Relaxed structures from a DFT study of interstitial Ta in SnO (P4/nmm)

They can include metastable forms and reference structures, such as a clean host or a free molecule. Learned potentials proposed many of the starting structures, and made any amorphous part.

A periodic cell (O24Sn24Ta, charge +1), relaxed in r2SCAN+rVV10:
49
Lattice="7.5891 -3.7946 4.7668 3.7946 7.5891 -4.7668 -3.7946 7.5891 4.7668" pbc="T T T"
Sn 6.616 6.541 -1.151
Sn 2.901 10.454 -1.187
Sn 2.847 6.519 -1.019
O 4.473 2.828 -0.737
O 0.993 10.428 -0.188
O 6.586 8.486 -0.09
O 8.527 6.593 -0.045
O 0.905 6.665 0.042
O 2.905 8.518 -0.033
O 0.84 14.189 0.033
O 6.608 4.622 0.097
O 4.753 6.557 0.115
O 2.718 4.735 0.446
O 2.644 0.844 0.512
Ta 2.998 2.772 0.493
O 0.915 2.863 0.694
Sn 8.612 4.747 1.103
Sn 0.948 8.603 1.08
Sn 0.914 12.282 1.06
Sn 4.741 8.553 1.154
Sn 0.671 0.735 1.423
Sn 0.735 4.937 1.442
Sn 5.142 0.814 1.519
Sn 4.977 4.927 1.472
Sn -1.057 10.36 2.513
Sn 6.623 6.635 3.506
Sn 2.855 10.487 3.532
Sn 6.706 10.482 3.478
Sn 2.781 2.815 3.617
Sn 6.697 2.803 3.578
Sn 2.808 6.73 3.571
Sn 6.921 -0.916 3.692
Sn -0.955 6.777 3.794
O 6.644 8.531 4.522
O 6.598 4.716 4.611
O 2.834 4.761 4.63
O 6.714 -2.816 4.731
O 4.677 2.796 4.659
O 4.697 6.699 4.685
O 4.867 10.51 4.657
O 6.652 0.974 4.842
O 0.969 2.873 4.824
O -0.912 4.812 4.79
O 1.008 6.772 4.85
O 2.883 8.722 4.794
Sn 4.701 4.706 5.76
Sn 4.85 8.643 5.777
Sn 4.687 0.889 5.855
Sn 0.98 4.799 5.932

A periodic cell (O24Sn24Ta, charge -1), relaxed in r2SCAN+rVV10:
49
Lattice="7.5891 -3.7946 4.7668 3.7946 7.5891 -4.7668 -3.7946 7.5891 4.7668" pbc="T T T"
Sn 2.857 6.523 -1.247
Sn 2.891 10.546 -1.199
Sn 6.567 6.567 -1.05
O 2.899 4.429 -0.668
O 2.903 8.603 -0.135
O 1.058 10.49 -0.086
O 4.69 2.506 0.02
O 8.501 2.874 0.043
O 1.1 6.601 0.014
O 6.518 8.52 0.02
O 10.333 4.704 0.067
O 4.578 6.553 0.119
O 8.506 6.672 0.081
O 4.71 10.512 0.093
O 6.541 4.703 0.186
O 0.84 2.65 0.42
Ta 2.79 3.051 0.629
O 2.84 0.966 0.898
Sn 1.095 8.566 1.066
Sn 0.966 12.364 1.106
Sn 8.503 4.733 1.217
Sn 4.657 8.552 1.158
Sn 4.977 0.797 1.334
Sn 0.741 0.713 1.409
Sn 4.829 4.967 1.606
Sn 0.774 5.104 1.58
Sn -0.883 10.165 2.628
Sn 6.694 6.615 3.48
Sn 2.89 6.697 3.514
Sn 2.74 2.836 3.631
Sn 6.716 2.79 3.592
Sn -0.924 6.88 3.587
Sn 6.593 10.486 3.572
Sn 2.775 10.44 3.725
Sn 6.748 -0.963 3.813
O 4.672 2.825 4.631
O 6.649 8.586 4.644
O 6.744 4.672 4.726
O 2.809 4.773 4.665
O -0.916 4.887 4.723
O 4.819 6.589 4.657
O -2.906 6.728 4.712
O 0.998 6.764 4.736
O 2.999 8.488 4.736
O 6.693 0.999 4.914
Sn 4.719 4.711 5.799
Sn 0.917 4.857 5.899
Sn 4.877 8.497 5.878
Sn 4.705 0.987 5.96

A periodic cell (O24Sn24Ta, charge -1, atomic moments summing to 1.2 μB), relaxed in r2SCAN+rVV10:
49
Lattice="7.5891 -3.7946 4.7668 3.7946 7.5891 -4.7668 -3.7946 7.5891 4.7668" pbc="T T T"
Sn 2.858 6.587 -1.207
Sn 2.883 10.562 -1.221
Sn 6.556 6.589 -1.066
O 2.909 4.461 -0.713
O 2.894 8.624 -0.141
O 1.014 10.496 -0.148
O 8.473 2.887 0.008
O 8.522 6.669 0.04
O 6.532 8.517 0.029
O 10.336 4.692 0.077
O 6.561 4.758 0.144
O 1.108 6.614 0.07
O 4.589 6.571 0.141
O 4.832 2.629 0.347
O 0.866 2.599 0.356
Ta 2.818 3.051 0.544
O 2.882 0.929 0.77
Sn 1.078 8.589 1.075
Sn 0.942 12.346 1.084
Sn 8.501 4.74 1.2
Sn 4.656 8.568 1.151
Sn 0.757 0.717 1.402
Sn 4.994 0.766 1.418
Sn 4.865 4.886 1.549
Sn 0.78 5.049 1.57
Sn -0.939 10.293 2.552
Sn 6.655 6.627 3.511
Sn 2.76 2.82 3.615
Sn 6.73 2.797 3.595
Sn 2.847 6.68 3.562
Sn 6.575 10.493 3.562
Sn -0.911 6.939 3.696
Sn 6.767 -0.983 3.781
Sn 2.738 10.427 3.756
O 4.698 2.8 4.621
O 4.762 6.576 4.632
O 6.616 8.592 4.621
O 2.801 4.735 4.655
O 6.733 4.686 4.727
O -0.927 4.861 4.746
O -2.908 6.707 4.728
O 0.927 2.907 4.81
O 1.004 6.72 4.82
O 2.947 8.468 4.766
O 6.717 0.967 4.887
Sn 4.707 4.701 5.818
Sn 4.73 0.973 5.926
Sn 0.919 4.796 5.907
Sn 4.839 8.505 5.896

A periodic cell (O24Sn24Ta, charge -3), relaxed in r2SCAN+rVV10:
49
Lattice="7.5891 -3.7946 4.7668 3.7946 7.5891 -4.7668 -3.7946 7.5891 4.7668" pbc="T T T"
Sn 2.802 6.48 -1.073
Sn 6.583 6.528 -1.122
Sn 2.891 10.467 -1.148
O 4.497 2.906 -0.754
O 2.946 8.506 -0.099
O 8.544 6.601 0.014
O 0.872 6.759 0.04
O 6.59 8.457 0.021
O 1.091 10.45 -0.033
O 0.863 14.186 0.012
O 6.618 4.633 0.132
O 2.478 4.744 0.137
O 4.68 6.481 0.103
O 4.773 10.438 0.08
O 2.712 0.763 0.545
Ta 3.089 2.814 0.549
O 1.005 2.777 0.796
Sn 8.588 4.754 1.16
Sn 4.698 8.462 1.165
Sn 1.019 8.61 1.212
Sn 0.905 12.274 1.193
Sn 0.75 0.721 1.442
Sn 0.795 4.936 1.41
Sn 5.054 0.832 1.529
Sn 4.911 4.827 1.581
Sn -1.004 10.282 2.562
Sn 6.597 6.641 3.488
Sn 2.807 6.777 3.521
Sn 2.855 10.506 3.531
Sn 2.795 2.775 3.606
Sn 6.698 2.88 3.57
Sn 6.669 10.444 3.558
Sn 6.899 -0.93 3.663
Sn -0.971 6.824 3.761
O 4.696 2.774 4.643
O 2.83 4.719 4.613
O 6.585 4.763 4.656
O 4.677 6.71 4.709
O 6.618 8.579 4.673
O 4.827 10.542 4.704
O 6.704 -2.835 4.796
O 6.715 0.94 4.842
O -0.842 4.836 4.765
O 1.036 6.764 4.811
O 2.842 8.74 4.761
Sn 4.678 4.709 5.788
Sn 4.738 0.884 5.94
Sn 0.984 4.815 5.914
Sn 4.81 8.618 5.906

A periodic cell (O24Sn24Ta, charge -2, atomic moments summing to 0.6 μB), relaxed in r2SCAN+rVV10:
49
Lattice="7.5891 -3.7946 4.7668 3.7946 7.5891 -4.7668 -3.7946 7.5891 4.7668" pbc="T T T"
Sn 6.595 6.531 -1.124
Sn 2.908 10.461 -1.144
Sn 2.82 6.483 -1.05
O 4.494 2.916 -0.767
O 2.93 8.504 -0.055
O 1.064 10.456 -0.08
O 8.625 2.94 -0.048
O 8.564 6.587 0.005
O 0.863 6.751 0.02
O 6.606 8.447 0.009
O 0.875 14.167 0.025
O 6.622 4.623 0.126
O 4.704 6.482 0.114
O 4.791 10.423 0.083
O 2.487 4.743 0.166
O 2.661 0.794 0.477
Ta 3.079 2.808 0.528
O 0.986 2.794 0.791
Sn 0.967 8.617 1.139
Sn 8.603 4.748 1.166
Sn 4.72 8.467 1.175
Sn 0.92 12.283 1.182
Sn 0.752 0.723 1.443
Sn 0.775 4.931 1.401
Sn 5.084 0.864 1.539
Sn 4.962 4.792 1.552
Sn -1.031 10.332 2.561
Sn 6.602 6.669 3.506
Sn 2.856 10.506 3.526
Sn 2.8 2.768 3.608
Sn 6.684 2.867 3.567
Sn 2.794 6.768 3.562
Sn 6.681 10.435 3.567
Sn 6.891 -0.935 3.678
Sn -0.967 6.804 3.772
O 2.824 4.73 4.593
O 4.692 2.772 4.651
O 6.579 4.769 4.658
O 4.662 6.716 4.719
O 6.62 8.574 4.69
O 6.718 -2.856 4.811
O 6.704 0.95 4.831
O -0.833 4.811 4.779
O 2.832 8.75 4.759
O 1.025 6.773 4.85
Sn 4.676 4.709 5.791
Sn 4.739 0.885 5.934
Sn 0.998 4.805 5.919
Sn 4.788 8.632 5.896

A periodic cell (O24Sn24Ta, atomic moments summing to 0.6 μB), relaxed in r2SCAN+rVV10:
49
Lattice="7.5891 -3.7946 4.7668 3.7946 7.5891 -4.7668 -3.7946 7.5891 4.7668" pbc="T T T"
Sn 6.629 6.546 -1.164
Sn 2.901 10.453 -1.174
Sn 2.833 6.501 -1.024
O 4.501 2.882 -0.735
O 1.016 10.431 -0.157
O 2.912 8.5 -0.055
O 6.589 8.477 -0.069
O 8.54 6.593 -0.032
O 0.888 6.687 0.04
O 0.858 14.193 0.023
O 6.627 4.625 0.093
O 4.753 6.52 0.087
O 4.762 10.441 0.075
O 2.667 4.752 0.408
O 2.665 0.851 0.522
Ta 3.014 2.793 0.472
O 0.915 2.849 0.686
Sn 8.613 4.742 1.106
Sn 0.957 8.604 1.115
Sn 0.938 12.287 1.112
Sn 4.731 8.509 1.152
Sn 0.69 0.734 1.411
Sn 0.726 4.935 1.422
Sn 5.135 0.803 1.503
Sn 4.988 4.888 1.469
Sn -1.037 10.334 2.531
Sn 6.62 6.658 3.533
Sn 2.809 6.752 3.547
Sn 2.869 10.491 3.515
Sn 6.696 10.453 3.5
Sn 2.772 2.804 3.615
Sn 6.686 2.839 3.581
Sn 6.928 -0.927 3.678
Sn -0.967 6.797 3.767
O 4.668 2.795 4.649
O 6.587 4.739 4.642
O 2.812 4.76 4.594
O 6.646 8.54 4.594
O 6.713 -2.827 4.732
O 4.678 6.702 4.703
O 4.857 10.51 4.67
O 6.655 0.974 4.811
O -0.882 4.816 4.761
O 1.005 6.778 4.821
O 2.861 8.723 4.753
Sn 4.674 4.708 5.784
Sn 4.817 8.642 5.834
Sn 4.698 0.897 5.862
Sn 0.981 4.807 5.908

A periodic cell (O24Sn24Ta, charge +2, atomic moments summing to 0.6 μB), relaxed in r2SCAN+rVV10:
49
Lattice="7.5891 -3.7946 4.7668 3.7946 7.5891 -4.7668 -3.7946 7.5891 4.7668" pbc="T T T"
Sn 6.617 6.561 -1.153
Sn 2.904 10.438 -1.212
Sn 2.846 6.52 -0.996
O 4.516 2.85 -0.667
O 0.975 10.408 -0.233
O 6.588 8.492 -0.086
O 8.535 6.604 -0.042
O 2.894 8.514 -0.007
O 4.754 10.451 0.049
O 6.644 4.628 0.073
O 4.764 6.554 0.136
O 0.898 6.687 0.069
O 0.854 14.185 0.059
O 2.698 4.76 0.445
O 2.665 0.872 0.515
Ta 2.979 2.809 0.465
O 0.888 2.872 0.634
Sn 0.947 8.611 1.047
Sn 0.924 12.258 1.022
Sn 8.619 4.733 1.107
Sn 4.746 8.558 1.168
Sn 0.678 0.74 1.426
Sn 5.031 4.917 1.447
Sn 5.116 0.778 1.503
Sn 0.715 4.945 1.451
Sn -0.988 10.371 2.522
Sn 6.619 6.626 3.477
Sn 2.89 10.463 3.537
Sn 6.714 10.479 3.479
Sn 2.769 2.818 3.617
Sn 6.685 2.819 3.594
Sn 2.791 6.732 3.579
Sn 6.864 -0.905 3.752
Sn -0.963 6.775 3.798
O 6.671 8.505 4.502
O 6.595 4.738 4.619
O 2.816 4.769 4.626
O 6.712 -2.819 4.732
O 4.668 2.817 4.652
O 4.697 6.692 4.652
O 4.881 10.482 4.665
O -0.924 4.792 4.774
O 2.879 8.695 4.82
O 6.631 0.998 4.859
O 0.996 6.753 4.871
Sn 4.685 4.724 5.757
Sn 4.871 8.614 5.765
Sn 4.669 0.916 5.868
Sn 0.97 4.764 5.932

A periodic cell (O24Sn24Ta, charge +3), relaxed in r2SCAN+rVV10:
49
Lattice="7.5891 -3.7946 4.7668 3.7946 7.5891 -4.7668 -3.7946 7.5891 4.7668" pbc="T T T"
Sn 3.094 6.852 -1.434
Sn 6.627 6.626 -1.174
Sn 2.878 10.462 -1.029
O 2.91 4.702 -0.471
O 0.993 6.665 -0.471
O 0.961 2.797 -0.39
Ta 0.974 4.73 -0.229
O 4.766 2.779 -0.08
O 4.735 6.628 -0.053
O 2.891 8.514 -0.071
O 8.572 2.818 0.034
O 6.655 4.727 -0.018
O 0.955 10.392 -0.029
O 0.943 14.189 -0.004
O 6.618 8.499 0.073
O 2.821 12.298 0.206
O 4.716 10.367 0.253
Sn 0.934 0.968 1.019
Sn 4.717 4.716 1.005
Sn 0.964 8.457 1.001
Sn 8.562 4.75 1.123
Sn 4.708 0.982 1.218
Sn 0.907 12.287 1.205
Sn 4.709 8.434 1.251
Sn 1.017 4.767 2.479
Sn 6.385 3.037 3.345
Sn -0.687 10.168 3.337
Sn 6.417 -1.186 3.356
Sn 6.634 6.629 3.582
Sn 6.643 10.345 3.586
Sn 2.916 10.387 3.623
Sn 2.755 2.817 3.805
Sn -0.928 6.556 3.755
Sn 2.838 6.596 3.851
O 6.629 0.97 4.4
O 6.632 -2.877 4.651
O 4.751 -0.964 4.692
O 4.724 2.828 4.714
O 6.632 4.698 4.684
O -0.93 8.504 4.707
O 6.634 8.48 4.748
O 4.763 6.586 4.84
O 2.876 8.504 4.867
O 2.867 4.699 5.012
O 0.937 6.654 4.992
Sn 4.776 0.909 5.847
Sn 4.795 8.521 5.908
Sn 4.817 4.664 5.98
Sn 0.913 4.69 6.099

A periodic cell (O24Sn24Ta, charge +2, atomic moments summing to 0.7 μB), relaxed in r2SCAN+rVV10:
49
Lattice="7.5891 -3.7946 4.7668 3.7946 7.5891 -4.7668 -3.7946 7.5891 4.7668" pbc="T T T"
Sn 2.454 10.212 -1.429
Sn 2.798 6.589 -1.172
Sn 6.597 6.581 -1.154
Sn 2.79 2.81 -1.121
O 2.716 8.57 -0.096
O 4.674 2.782 -0.033
O 2.789 4.708 -0.005
O 4.661 6.676 -0.013
O 0.829 10.48 -0.029
O 0.853 14.1 -0.042
O 8.467 2.88 0.141
O 6.57 4.745 0.064
O 10.402 4.713 0.133
O 0.917 6.599 0.057
O 8.486 6.634 0.121
O 0.91 2.846 0.16
O 2.862 12.198 0.586
Sn 4.741 0.833 1.041
Sn 4.682 8.667 0.974
Sn 0.936 0.852 1.215
Sn 4.689 4.742 1.162
Sn 0.956 4.769 1.184
Sn 0.941 8.535 1.163
Sn 0.863 12.268 1.247
Sn 8.437 4.717 1.26
Sn -1.324 6.812 3.335
Sn 2.998 2.7 3.356
Sn 3.04 6.74 3.46
Sn 6.633 2.816 3.621
Sn 6.505 6.621 3.634
Sn 2.806 10.463 3.625
Sn 6.484 10.341 3.793
Sn 6.596 -0.908 3.888
O 2.614 4.649 4.152
Ta 0.503 4.754 4.213
O 0.91 2.773 4.267
O 1.174 6.633 4.58
O 2.841 0.946 4.678
O -1.017 8.428 4.701
O 2.911 8.563 4.714
O 4.71 2.863 4.753
O 6.651 4.715 4.761
O 6.452 8.492 4.808
O 6.617 0.949 4.928
O 4.684 6.51 4.876
Sn 4.592 0.976 5.953
Sn 4.928 4.629 6.02
Sn 4.636 8.495 6.017
Sn 2.156 4.822 6.519

A periodic cell (O24Sn24Ta, charge +2, atomic moments summing to 0.6 μB), relaxed in r2SCAN+rVV10:
49
Lattice="7.5891 -3.7946 4.7668 3.7946 7.5891 -4.7668 -3.7946 7.5891 4.7668" pbc="T T T"
Sn 2.89 10.435 -1.228
Sn 6.627 6.612 -1.13
Sn 2.843 6.559 -1.015
O 1.008 10.464 -0.19
O 10.428 4.715 0.032
O 8.544 6.639 0.028
O 2.838 8.525 -0.019
O 6.6 8.524 0
O 4.729 10.422 0.021
O 6.639 4.749 0.08
O 0.929 6.643 0.087
O 4.743 6.618 0.092
Ta 2.827 2.827 0.151
O 4.772 2.811 0.403
O 2.845 0.9 0.491
O 0.889 2.833 0.451
O 2.813 4.756 0.461
Sn 0.937 8.603 1.03
Sn 0.992 12.341 1.033
Sn 8.557 4.735 1.176
Sn 4.723 8.571 1.179
Sn 0.721 0.695 1.384
Sn 4.99 0.748 1.423
Sn 4.954 4.938 1.413
Sn 0.706 4.956 1.427
Sn -0.972 10.423 2.286
Sn 2.785 6.699 3.55
Sn 6.677 6.675 3.486
Sn 6.654 10.497 3.483
Sn 2.781 2.803 3.603
Sn 6.689 2.792 3.553
Sn 6.68 -0.959 3.738
Sn -0.916 6.739 3.696
Sn 2.814 10.452 3.709
O 6.675 8.603 4.55
O 4.718 2.813 4.605
O 2.785 4.75 4.623
O 6.659 4.699 4.569
O 4.708 6.655 4.551
O -0.892 4.78 4.689
O -2.856 6.685 4.708
O 4.752 10.45 4.723
O 6.644 0.974 4.825
O 0.98 6.691 4.839
O 2.876 8.54 4.825
Sn 4.719 4.728 5.727
Sn 4.837 8.541 5.761
Sn 4.694 0.981 5.897
Sn 0.957 4.731 5.896

A periodic cell (O24Sn24Ta, charge +1), relaxed in r2SCAN+rVV10:
49
Lattice="7.5891 -3.7946 4.7668 3.7946 7.5891 -4.7668 -3.7946 7.5891 4.7668" pbc="T T T"
Sn 3.023 6.756 -1.334
Sn 6.53 6.674 -1.175
Sn 2.838 10.522 -1.219
O 2.7 4.646 -0.68
O 0.993 2.73 -0.582
Ta 0.56 4.675 -0.575
O 2.901 8.65 -0.123
O 0.915 10.477 -0.05
O 4.761 2.884 0.011
O 8.531 2.89 0.013
O 6.654 4.792 -0.014
O 4.694 6.618 0.016
O 6.525 8.549 0
O 1.37 6.559 0.098
Sn 0.943 1.122 0.928
Sn 8.567 4.819 1.135
Sn 1.027 8.519 1.061
Sn 0.947 12.41 1.109
Sn 4.67 0.984 1.187
Sn 4.677 8.57 1.152
Sn 4.941 4.668 1.266
Sn 2.124 5.035 1.671
Sn 6.264 -1.11 3.248
Sn 6.414 3.033 3.304
Sn -0.694 10.306 3.332
Sn 6.63 10.478 3.549
Sn -0.901 6.621 3.574
Sn 6.636 6.666 3.634
Sn 2.877 10.461 3.612
Sn 2.812 2.805 3.688
Sn 2.918 6.722 3.9
O 6.549 -2.749 4.653
O 4.656 -0.856 4.675
O 4.785 2.733 4.705
O 6.715 4.669 4.672
O -2.87 6.741 4.691
O -0.863 8.543 4.665
O 6.621 8.598 4.713
O 0.938 2.928 4.757
O -0.976 4.798 4.773
O 0.984 6.638 4.847
O 2.924 4.734 4.871
O 2.904 8.583 4.941
O 4.812 6.676 4.961
O 6.734 0.72 5.347
Sn 4.715 0.919 5.967
Sn 0.915 4.72 5.976
Sn 4.833 4.654 5.956
Sn 4.827 8.66 5.959

A periodic cell (O24Sn24Ta, charge +3), relaxed in r2SCAN+rVV10:
49
Lattice="7.5891 -3.7946 4.7668 3.7946 7.5891 -4.7668 -3.7946 7.5891 4.7668" pbc="T T T"
Sn 2.892 10.45 -1.213
Sn 6.624 6.607 -1.127
Sn 2.86 6.597 -1.016
O 0.981 10.453 -0.211
O 10.444 4.721 0.045
O 8.534 6.627 0.014
O 2.853 8.554 0.001
O 6.638 4.736 0.07
O 4.754 6.641 0.106
O 0.933 6.65 0.066
O 0.914 14.232 0.057
Ta 2.828 2.829 0.223
O 4.763 2.812 0.368
O 2.829 4.761 0.398
O 2.822 0.896 0.47
O 0.891 2.841 0.459
Sn 0.928 8.602 0.999
Sn 0.926 12.288 1.025
Sn 8.553 4.727 1.167
Sn 4.748 8.595 1.173
Sn 0.701 0.71 1.424
Sn 5.001 0.729 1.41
Sn 0.695 4.975 1.415
Sn 4.97 4.951 1.407
Sn -1.012 10.394 2.266
Sn 6.685 6.672 3.43
Sn 6.689 2.786 3.547
Sn 6.678 10.512 3.502
Sn 2.811 2.83 3.628
Sn 2.78 6.687 3.552
Sn 6.671 -0.956 3.748
Sn 2.825 10.448 3.685
Sn -0.955 6.692 3.76
O 6.657 4.707 4.531
O 4.727 6.656 4.513
O 6.681 8.586 4.506
O 2.821 0.945 4.732
O 4.73 2.845 4.663
O 2.834 4.764 4.688
O 4.771 10.449 4.686
O 6.629 0.979 4.83
O 0.962 2.87 4.776
O -0.947 4.757 4.785
O 0.966 6.651 4.845
O 2.867 8.529 4.809
Sn 4.758 4.755 5.67
Sn 4.842 8.541 5.71
Sn 4.686 0.966 5.904
Sn 0.961 4.722 5.942

A periodic cell (O24Sn24Ta, charge +1), relaxed in r2SCAN+rVV10:
49
Lattice="7.5891 -3.7946 4.7668 3.7946 7.5891 -4.7668 -3.7946 7.5891 4.7668" pbc="T T T"
Sn 2.887 10.429 -1.24
Sn 6.645 6.629 -1.13
Sn 2.832 6.531 -1.016
O 1.036 10.476 -0.179
O 8.52 2.854 0.003
O 10.405 4.704 0.033
O 2.829 8.505 -0.034
O 6.594 8.528 0.037
O 4.707 10.396 0.028
Ta 2.828 2.825 0.123
O 6.646 4.763 0.081
O 0.929 6.631 0.102
O 4.738 6.6 0.075
O 8.561 6.649 0.052
O 0.886 2.819 0.439
O 4.786 2.815 0.421
O 2.864 0.902 0.517
O 2.803 4.754 0.516
Sn 0.941 8.608 1.043
Sn 1.026 12.381 1.057
Sn 8.556 4.739 1.194
Sn 4.705 8.558 1.184
Sn 0.735 0.675 1.356
Sn 4.978 0.756 1.433
Sn 0.712 4.944 1.431
Sn 4.951 4.933 1.412
Sn -0.939 10.454 2.268
Sn 2.788 6.691 3.549
Sn 6.679 6.679 3.525
Sn 6.626 10.483 3.471
Sn 2.772 2.795 3.595
Sn 6.686 2.798 3.551
Sn -0.909 6.776 3.646
Sn 6.691 -0.97 3.743
Sn 2.807 10.449 3.726
O 4.719 2.782 4.559
O 2.74 4.741 4.59
O 6.668 4.69 4.585
O -0.856 4.797 4.604
O 4.692 6.643 4.565
O -2.85 6.735 4.607
O 6.669 8.62 4.578
O 6.659 0.969 4.811
O 0.98 6.723 4.83
O 2.876 8.537 4.831
Sn 4.716 4.717 5.794
Sn 4.831 8.521 5.79
Sn 4.709 0.998 5.894
Sn 0.936 4.741 5.855

A periodic cell (O24Sn24Ta, charge +1, atomic moments summing to 1.3 μB), relaxed in r2SCAN+rVV10:
49
Lattice="7.5891 -3.7946 4.7668 3.7946 7.5891 -4.7668 -3.7946 7.5891 4.7668" pbc="T T T"
Sn 2.888 10.437 -1.239
Sn 2.862 6.508 -1.05
Sn 6.625 6.607 -1.12
O 1.036 10.454 -0.166
O 2.88 8.5 -0.107
O 10.437 4.711 0.017
O 0.943 6.599 0.008
O 8.55 6.633 0.025
O 6.589 8.517 0.015
O 4.715 10.43 0.023
Ta 2.824 2.829 0.105
O 6.634 4.753 0.083
O 4.747 6.594 0.096
O 4.78 2.844 0.423
O 2.847 0.9 0.525
O 0.881 2.824 0.464
O 2.827 4.757 0.511
Sn 0.997 12.34 1.042
Sn 8.556 4.714 1.144
Sn 0.992 8.561 1.057
Sn 4.692 8.556 1.155
Sn 0.728 0.701 1.383
Sn 4.997 0.774 1.397
Sn 4.942 4.916 1.435
Sn 0.724 4.966 1.409
Sn -0.96 10.429 2.313
Sn 2.797 6.684 3.544
Sn 6.672 6.662 3.55
Sn 6.653 10.492 3.475
Sn 2.789 2.815 3.63
Sn 6.67 2.805 3.552
Sn 6.71 -0.953 3.739
Sn -0.917 6.776 3.693
Sn 2.771 10.471 3.668
O 6.662 4.686 4.619
O 4.698 6.655 4.593
O 6.675 8.619 4.574
O 4.735 10.486 4.632
O 4.704 2.814 4.655
O 2.786 4.742 4.666
O -0.896 4.797 4.671
O -2.851 6.696 4.707
O 2.834 8.556 4.742
O 6.632 0.975 4.823
O 0.98 6.691 4.833
Sn 4.723 4.739 5.778
Sn 4.8 8.585 5.782
Sn 4.695 0.97 5.908
Sn 0.938 4.741 5.89

A periodic cell (O24Sn24Ta, atomic moments summing to 0.6 μB), relaxed in r2SCAN+rVV10:
49
Lattice="7.5891 -3.7946 4.7668 3.7946 7.5891 -4.7668 -3.7946 7.5891 4.7668" pbc="T T T"
Sn 2.892 10.438 -1.254
Sn 2.857 6.463 -1.056
Sn 6.635 6.629 -1.135
O 2.881 8.478 -0.128
O 1.065 10.476 -0.142
O 10.415 4.704 0.025
O 0.947 6.579 0.017
O 8.555 6.647 0.041
O 6.582 8.522 0.045
O 4.701 10.403 0.033
Ta 2.827 2.825 0.089
O 6.634 4.772 0.076
O 4.747 6.579 0.08
O 4.789 2.846 0.448
O 2.862 0.899 0.541
O 0.884 2.814 0.456
O 2.833 4.753 0.551
Sn 1.001 8.562 1.056
Sn 1.047 12.395 1.076
Sn 8.548 4.723 1.163
Sn 4.678 8.538 1.165
Sn 0.74 0.681 1.371
Sn 4.989 0.779 1.416
Sn 0.728 4.949 1.417
Sn 4.947 4.92 1.448
Sn -0.909 10.454 2.3
Sn 2.796 6.67 3.541
Sn 6.624 10.478 3.463
Sn 2.773 2.796 3.588
Sn 6.666 2.809 3.553
Sn 6.675 6.668 3.594
Sn -0.916 6.828 3.64
Sn 6.723 -0.962 3.749
Sn 2.751 10.47 3.68
O 4.697 2.771 4.594
O 2.734 4.722 4.615
O 6.665 4.675 4.65
O -0.851 4.822 4.583
O 4.681 6.636 4.62
O -2.851 6.751 4.612
O 6.673 8.639 4.616
O 2.828 8.552 4.742
O 4.704 10.491 4.668
O 6.641 0.968 4.815
O 0.977 6.719 4.824
Sn 4.713 4.714 5.847
Sn 4.789 8.573 5.804
Sn 4.705 0.99 5.913
Sn 0.925 4.751 5.86

A periodic cell (O24Sn24Ta, charge +2, atomic moments summing to 0.7 μB), relaxed in r2SCAN+rVV10:
49
Lattice="7.5891 -3.7946 4.7668 3.7946 7.5891 -4.7668 -3.7946 7.5891 4.7668" pbc="T T T"
Sn 3.077 6.783 -1.33
Sn 6.559 6.677 -1.153
Sn 2.864 10.526 -1.188
O 2.676 4.643 -0.667
O 0.942 2.776 -0.604
Ta 0.581 4.755 -0.623
O 2.939 8.626 -0.108
O 0.943 10.46 -0.054
O 4.773 2.898 -0.04
O 8.555 2.857 0.037
O 6.69 4.773 -0.02
O 1.33 6.576 -0.003
O 4.724 6.579 0.05
O 6.527 8.542 0.031
Sn 0.938 1.125 0.932
Sn 1.024 8.508 1.042
Sn 8.575 4.788 1.148
Sn 0.958 12.39 1.129
Sn 4.66 1.025 1.177
Sn 4.956 4.666 1.223
Sn 4.688 8.554 1.196
Sn 2.174 4.969 1.695
Sn 6.277 -1.153 3.312
Sn 6.358 3.074 3.301
Sn -0.72 10.304 3.314
Sn -0.916 6.631 3.59
Sn 6.658 6.66 3.616
Sn 6.644 10.429 3.562
Sn 2.9 10.461 3.599
Sn 2.774 2.789 3.718
Sn 2.872 6.726 3.879
O 6.551 -2.785 4.647
O 4.672 -0.87 4.724
O 4.746 2.764 4.688
O 6.689 4.682 4.671
O -2.867 6.725 4.708
O -0.89 8.579 4.668
O 6.634 8.56 4.736
O 0.936 2.922 4.842
O -0.947 4.804 4.808
O 2.885 4.747 4.859
O 0.969 6.682 4.876
O 4.78 6.672 4.899
O 2.894 8.586 4.898
O 6.721 0.793 5.263
Sn 4.808 4.673 5.943
Sn 4.814 8.61 5.918
Sn 4.731 0.936 5.978
Sn 0.922 4.744 5.977
